Relaxed structures: HgZn5S4Te2

In HgZn5S4Te2, every Hg atom was replaced by Mg or Cd. Each began in the structure of HgZn5S4Te2, and the atoms and the lattice relaxed within its symmetry.

HgZn5S4Te2 (R3), relaxed in PBEsol (VASP):
{"group": "R3", "cell": {"a": 6.941, "c": 19.793}, "sites": [["Hg", "3a", 0, 0, 0.8337], ["S", "3a", 0, 0, 0.964], ["S", "9b", 0.0026, 0.6495, 0.7899], ["Te", "3a", 0, 0, 0.2908], ["Te", "3a", 0, 0, 0.6238], ["Zn", "3a", 0, 0, 0.1597], ["Zn", "3a", 0, 0, 0.4907], ["Zn", "9b", 0.0002, 0.6907, 0.0059]]}

HgZn5S4Te2 (R3), relaxed in LDA (GPAW):
{"group": "R3", "cell": {"a": 6.843, "c": 19.537}, "sites": [["Hg", "3a", 0, 0, 0.834], ["S", "3a", 0, 0, 0.9643], ["S", "9b", 0.0022, 0.6485, 0.7897], ["Te", "3a", 0, 0, 0.2905], ["Te", "3a", 0, 0, 0.6239], ["Zn", "3a", 0, 0, 0.1596], ["Zn", "3a", 0, 0, 0.4911], ["Zn", "9b", 0.0006, 0.6902, 0.0059]]}

HgZn5S4Te2 (R3), relaxed in r2SCAN-L (VASP):
{"group": "R3", "cell": {"a": 6.999, "c": 19.955}, "sites": [["Hg", "3a", 0, 0, 0.1662], ["S", "3a", 0, 0, 0.0349], ["S", "9b", 0.0224, 0.6872, 0.5438], ["Te", "3a", 0, 0, 0.3756], ["Te", "3a", 0, 0, 0.7099], ["Zn", "3a", 0, 0, 0.5085], ["Zn", "3a", 0, 0, 0.8409], ["Zn", "9b", 0.0239, 0.6683, 0.6609]]}

HgZn5S4Te2 (R3), relaxed in r2SCAN (GPAW):
{"group": "R3", "cell": {"a": 6.977, "c": 19.899}, "sites": [["Hg", "3a", 0, 0, 0.834], ["S", "3a", 0, 0, 0.965], ["S", "9b", 0.0021, 0.647, 0.7895], ["Te", "3a", 0, 0, 0.2903], ["Te", "3a", 0, 0, 0.6243], ["Zn", "3a", 0, 0, 0.1593], ["Zn", "3a", 0, 0, 0.4912], ["Zn", "9b", 0.0013, 0.6902, 0.0058]]}

HgZn5S4Te2 (R3), relaxed in vdW-DF-cx (SIESTA):
{"group": "R3", "cell": {"a": 6.969, "c": 19.741}, "sites": [["Hg", "3a", 0, 0, 0.8311], ["S", "3a", 0, 0, 0.962], ["S", "9b", 0.0031, 0.6497, 0.7906], ["Te", "3a", 0, 0, 0.2919], ["Te", "3a", 0, 0, 0.6246], ["Zn", "3a", 0, 0, 0.1598], ["Zn", "3a", 0, 0, 0.4901], ["Zn", "9b", 0.0002, 0.6946, 0.0063]]}

MgZn5S4Te2 (R3), relaxed in LDA (GPAW):
{"group": "R3", "cell": {"a": 6.815, "c": 19.4}, "sites": [["Mg", "3a", 0, 0, 0.1677], ["S", "3a", 0, 0, 0.0395], ["S", "9b", 0.0134, 0.6764, 0.5425], ["Te", "3a", 0, 0, 0.3765], ["Te", "3a", 0, 0, 0.7078], ["Zn", "3a", 0, 0, 0.5101], ["Zn", "3a", 0, 0, 0.8396], ["Zn", "9b", 0.0009, 0.6935, 0.9938]]}

MgZn5S4Te2 (R3), relaxed in vdW-DF-cx (SIESTA):
{"group": "R3", "cell": {"a": 6.94, "c": 19.7}, "sites": [["Mg", "3a", 0, 0, 0.1681], ["S", "3a", 0, 0, 0.0404], ["S", "9b", 0.0132, 0.6752, 0.5422], ["Te", "3a", 0, 0, 0.377], ["Te", "3a", 0, 0, 0.7066], ["Zn", "3a", 0, 0, 0.5121], ["Zn", "3a", 0, 0, 0.8393], ["Zn", "9b", 0.0026, 0.6973, 0.9933]]}

CdZn5S4Te2 (R3), relaxed in LDA (GPAW):
{"group": "R3", "cell": {"a": 6.833, "c": 19.488}, "sites": [["Cd", "3a", 0, 0, 0.1668], ["S", "3a", 0, 0, 0.0371], ["S", "9b", 0.0179, 0.6818, 0.5432], ["Te", "3a", 0, 0, 0.3762], ["Te", "3a", 0, 0, 0.7089], ["Zn", "3a", 0, 0, 0.5093], ["Zn", "3a", 0, 0, 0.8401], ["Zn", "9b", 0.0246, 0.6668, 0.6607]]}

CdZn5S4Te2 (R3), relaxed in r2SCAN-L (VASP):
{"group": "R3", "cell": {"a": 6.989, "c": 19.894}, "sites": [["Cd", "3a", 0, 0, 0.8334], ["S", "3a", 0, 0, 0.9637], ["S", "9b", 0.0025, 0.6502, 0.7901], ["Te", "3a", 0, 0, 0.2907], ["Te", "3a", 0, 0, 0.6241], ["Zn", "3a", 0, 0, 0.1593], ["Zn", "3a", 0, 0, 0.4905], ["Zn", "9b", 0.001, 0.6912, 0.006]]}

CdZn5S4Te2 (R3), relaxed in r2SCAN (GPAW):
{"group": "R3", "cell": {"a": 6.967, "c": 19.843}, "sites": [["Cd", "3a", 0, 0, 0.1669], ["S", "3a", 0, 0, 0.0366], ["S", "9b", 0.019, 0.683, 0.5433], ["Te", "3a", 0, 0, 0.3757], ["Te", "3a", 0, 0, 0.7091], ["Zn", "3a", 0, 0, 0.5092], ["Zn", "3a", 0, 0, 0.8403], ["Zn", "9b", 0.0247, 0.6676, 0.6607]]}

CdZn5S4Te2 (R3), relaxed in vdW-DF-cx (SIESTA):
{"group": "R3", "cell": {"a": 6.955, "c": 19.769}, "sites": [["Cd", "3a", 0, 0, 0.8328], ["S", "3a", 0, 0, 0.9622], ["S", "9b", 0.0034, 0.6524, 0.7904], ["Te", "3a", 0, 0, 0.2919], ["Te", "3a", 0, 0, 0.6236], ["Zn", "3a", 0, 0, 0.1598], ["Zn", "3a", 0, 0, 0.4892], ["Zn", "9b", 0.0277, 0.6678, 0.6731]]}
